In2AlGaN2Sb2 (Pm)

This crystal was derived from InGaPSb (Pm; itself made from GaSb by substitution) by replacing 50% of the Ga by Al in an ordered pattern, then replacing P by N.

The DFT code relaxed the cell in r2SCAN, with the DFT code's soft PAW datasets, plane waves to 500 eV, Gaussian smearing of 0.1 eV. A copy was also relaxed with the hybrid HSE06 and PBEsol.

Computing times, on virtual CPUs of a shared AMD EPYC server
Method | k-points | One run
r2SCAN | 6×9×5 | 2.1 min on 1 CPU
PBEsol | 6×9×5 | 65 s on 1 CPU
r2SCAN+D4 | 6×9×5 | 2.2 min on 4 CPUs
HSE06 | 6×9×5 | 98 s on 6 CPUs
One run is the wall time to compute the 8-atom cell from scratch, at fixed geometry with those k-points, plus any analysis of its bands, orbitals and charges, which differs between methods.

The cell's proportions changed by 37% as it relaxed. HSE06 tends to make a metal's bands too wide and its moments too large, so a GGA is often nearer to measurement. The density of states is a broadened average over interpolated bands, and can be 20% or more from the value at the Fermi level itself.

The crystal is monoclinic (Pm). Its primitive cell in JSON:
{"lattice_angstrom": [[6.0764, 0.0, 0.3777], [0.0, 3.3151, 0.0], [0.5094, 0.0, 8.8559]], "species": ["N", "N", "Al", "Ga", "In", "In", "Sb", "Sb"], "fractional": [[0.3132, 0.0, 0.3449], [0.2248, 0.0, 0.7129], [0.4157, 0.5, 0.2841], [0.1085, 0.0, 0.5241], [0.0794, 0.0, 0.9608], [0.4539, 0.5, 0.7124], [0.623, 0.5, 0.9977], [0.7814, 0.5, 0.4631]]}

At 0 K, r2SCAN finds no imaginary vibration at the zone centre, though the machine-learned potential PET-OMat-S finds it unstable, with imaginary vibration in a supercell of 64 atoms (down to 88i cm⁻¹).

Method | Formation energy (eV/atom) | Volume per atom (Å³) | Bulk modulus (GPa) | Density of states at E_F (states/eV per atom)
r2SCAN | −0.117 | 22.22 | n/a | 0.17
HSE06 | −0.039 | 22.16 | 48 | 0.13
PBEsol | −0.046 | 21.67 | 44 | 0.17

It has no band gap in r2SCAN, and the states at the Fermi level are mainly Sb p and In s. It has none in HSE06 either.